Relaxed structures: Cd2MgHg2ZnS6

Biaxial strain was applied to Cd2MgHg2ZnS6 in the (001) plane. Positive strain is tensile. Indices refer to the conventional cell of the ordered crystal (Cm). The atoms and the rest of the lattice relaxed, so that the only stress is the imposed one.

Cd2MgHg2ZnS6 (Cm), relaxed in r2SCAN:
{"group": "Cm", "cell": {"a": 15.129, "b": 4.078, "c": 9.709, "beta": 105.34}, "sites": [["Cd", "2a", 0.1084, 0.5, 0.7232], ["Cd", "2a", 0.2781, 0, 0.0601], ["Hg", "2a", 0.2251, 0, 0.4347], ["Hg", "2a", 0.3905, 0.5, 0.7741], ["Mg", "2a", 0.0528, 0.5, 0.1183], ["S", "2a", 0.011, 0, 0.6337], ["S", "2a", 0.0623, 0, 0.2622], ["S", "2a", 0.1749, 0.5, 0.9935], ["S", "2a", 0.2346, 0.5, 0.596], ["S", "2a", 0.3622, 0, 0.3264], ["S", "2a", 0.4064, 0, 0.9372], ["Zn", "2a", 0.4477, 0.5, 0.3866]]}

Cd2MgHg2ZnS6 (Cm), -1% biaxial strain in the (001) plane, relaxed in r2SCAN:
{"group": "Cm", "cell": {"a": 14.978, "b": 4.038, "c": 9.812, "beta": 105.14}, "sites": [["Cd", "2a", 0.1083, 0.5, 0.724], ["Cd", "2a", 0.2784, 0, 0.0609], ["Hg", "2a", 0.2254, 0, 0.436], ["Hg", "2a", 0.3909, 0.5, 0.7749], ["Mg", "2a", 0.0532, 0.5, 0.1188], ["S", "2a", 0.0098, 0, 0.6312], ["S", "2a", 0.063, 0, 0.263], ["S", "2a", 0.1738, 0.5, 0.991], ["S", "2a", 0.235, 0.5, 0.5972], ["S", "2a", 0.3614, 0, 0.3243], ["S", "2a", 0.4071, 0, 0.9381], ["Zn", "2a", 0.4478, 0.5, 0.3867]]}

Cd2MgHg2ZnS6 (Cm), -1% biaxial strain in the (001) plane, relaxed in PBEsol:
{"group": "Cm", "cell": {"a": 14.854, "b": 4.013, "c": 9.744, "beta": 105.26}, "sites": [["Cd", "2a", 0.1088, 0.5, 0.7231], ["Cd", "2a", 0.2784, 0, 0.0608], ["Hg", "2a", 0.2251, 0, 0.4365], ["Hg", "2a", 0.3913, 0.5, 0.7755], ["Mg", "2a", 0.0534, 0.5, 0.1188], ["S", "2a", 0.0101, 0, 0.6322], ["S", "2a", 0.0629, 0, 0.2646], ["S", "2a", 0.1744, 0.5, 0.9897], ["S", "2a", 0.2354, 0.5, 0.5967], ["S", "2a", 0.3608, 0, 0.3242], ["S", "2a", 0.4062, 0, 0.9368], ["Zn", "2a", 0.4471, 0.5, 0.3871]]}

Cd2MgHg2ZnS6 (Cm), -2% biaxial strain in the (001) plane, relaxed in r2SCAN:
{"group": "Cm", "cell": {"a": 14.827, "b": 3.997, "c": 9.916, "beta": 104.96}, "sites": [["Cd", "2a", 0.1081, 0.5, 0.725], ["Cd", "2a", 0.2787, 0, 0.0617], ["Hg", "2a", 0.2258, 0, 0.4375], ["Hg", "2a", 0.3912, 0.5, 0.7756], ["Mg", "2a", 0.0536, 0.5, 0.1192], ["S", "2a", 0.0086, 0, 0.6287], ["S", "2a", 0.0638, 0, 0.2637], ["S", "2a", 0.1728, 0.5, 0.9886], ["S", "2a", 0.2352, 0.5, 0.5983], ["S", "2a", 0.3605, 0, 0.3222], ["S", "2a", 0.4078, 0, 0.9389], ["Zn", "2a", 0.4479, 0.5, 0.3866]]}

Cd2MgHg2ZnS6 (Cm), -2% biaxial strain in the (001) plane, relaxed in PBEsol:
{"group": "Cm", "cell": {"a": 14.704, "b": 3.972, "c": 9.848, "beta": 105.06}, "sites": [["Cd", "2a", 0.1086, 0.5, 0.724], ["Cd", "2a", 0.2787, 0, 0.0615], ["Hg", "2a", 0.2255, 0, 0.4379], ["Hg", "2a", 0.3917, 0.5, 0.7762], ["Mg", "2a", 0.0539, 0.5, 0.1194], ["S", "2a", 0.0088, 0, 0.6297], ["S", "2a", 0.0636, 0, 0.2653], ["S", "2a", 0.1733, 0.5, 0.9873], ["S", "2a", 0.2358, 0.5, 0.5979], ["S", "2a", 0.3598, 0, 0.3221], ["S", "2a", 0.4071, 0, 0.9377], ["Zn", "2a", 0.4471, 0.5, 0.3871]]}

Cd2MgHg2ZnS6 (Cm), -3% biaxial strain in the (001) plane, relaxed in r2SCAN:
{"group": "Cm", "cell": {"a": 14.676, "b": 3.956, "c": 10.018, "beta": 104.77}, "sites": [["Cd", "2a", 0.1078, 0.5, 0.726], ["Cd", "2a", 0.2791, 0, 0.0626], ["Hg", "2a", 0.2262, 0, 0.4388], ["Hg", "2a", 0.3914, 0.5, 0.7762], ["Mg", "2a", 0.054, 0.5, 0.1195], ["S", "2a", 0.0073, 0, 0.6264], ["S", "2a", 0.0646, 0, 0.2642], ["S", "2a", 0.1718, 0.5, 0.9863], ["S", "2a", 0.2354, 0.5, 0.5994], ["S", "2a", 0.3597, 0, 0.3204], ["S", "2a", 0.4084, 0, 0.9397], ["Zn", "2a", 0.4481, 0.5, 0.3866]]}

Cd2MgHg2ZnS6 (Cm), -3% biaxial strain in the (001) plane, relaxed in PBEsol:
{"group": "Cm", "cell": {"a": 14.554, "b": 3.931, "c": 9.95, "beta": 104.87}, "sites": [["Cd", "2a", 0.1084, 0.5, 0.7249], ["Cd", "2a", 0.2791, 0, 0.0623], ["Hg", "2a", 0.2258, 0, 0.4391], ["Hg", "2a", 0.3919, 0.5, 0.7768], ["Mg", "2a", 0.0544, 0.5, 0.1198], ["S", "2a", 0.0076, 0, 0.6273], ["S", "2a", 0.0644, 0, 0.266], ["S", "2a", 0.1723, 0.5, 0.9849], ["S", "2a", 0.236, 0.5, 0.599], ["S", "2a", 0.3589, 0, 0.3201], ["S", "2a", 0.4078, 0, 0.9385], ["Zn", "2a", 0.4472, 0.5, 0.3872]]}

Cd2MgHg2ZnS6 (Cm), -3% biaxial strain in the (001) plane, other dimensions held, relaxed in r2SCAN:
{"group": "Cm", "cell": {"a": 14.676, "b": 3.956, "c": 9.689, "beta": 104.91}, "sites": [["Cd", "2a", 0.1084, 0.5, 0.7262], ["Cd", "2a", 0.2785, 0, 0.0614], ["Hg", "2a", 0.2252, 0, 0.4354], ["Hg", "2a", 0.3915, 0.5, 0.7745], ["Mg", "2a", 0.053, 0.5, 0.1195], ["S", "2a", 0.0097, 0, 0.6291], ["S", "2a", 0.0633, 0, 0.263], ["S", "2a", 0.173, 0.5, 0.9909], ["S", "2a", 0.2349, 0.5, 0.5979], ["S", "2a", 0.3614, 0, 0.3233], ["S", "2a", 0.4077, 0, 0.9387], ["Zn", "2a", 0.4474, 0.5, 0.386]]}

Cd2MgHg2ZnS6 (Cm), -3% biaxial strain in the (001) plane, other dimensions held, relaxed in PBEsol:
{"group": "Cm", "cell": {"a": 14.554, "b": 3.931, "c": 9.619, "beta": 105.01}, "sites": [["Cd", "2a", 0.109, 0.5, 0.725], ["Cd", "2a", 0.2782, 0, 0.0613], ["Hg", "2a", 0.2249, 0, 0.436], ["Hg", "2a", 0.3924, 0.5, 0.7755], ["Mg", "2a", 0.0532, 0.5, 0.1196], ["S", "2a", 0.0101, 0, 0.6298], ["S", "2a", 0.0631, 0, 0.2646], ["S", "2a", 0.1734, 0.5, 0.9895], ["S", "2a", 0.2358, 0.5, 0.5977], ["S", "2a", 0.3607, 0, 0.3231], ["S", "2a", 0.4068, 0, 0.9377], ["Zn", "2a", 0.4465, 0.5, 0.3863]]}
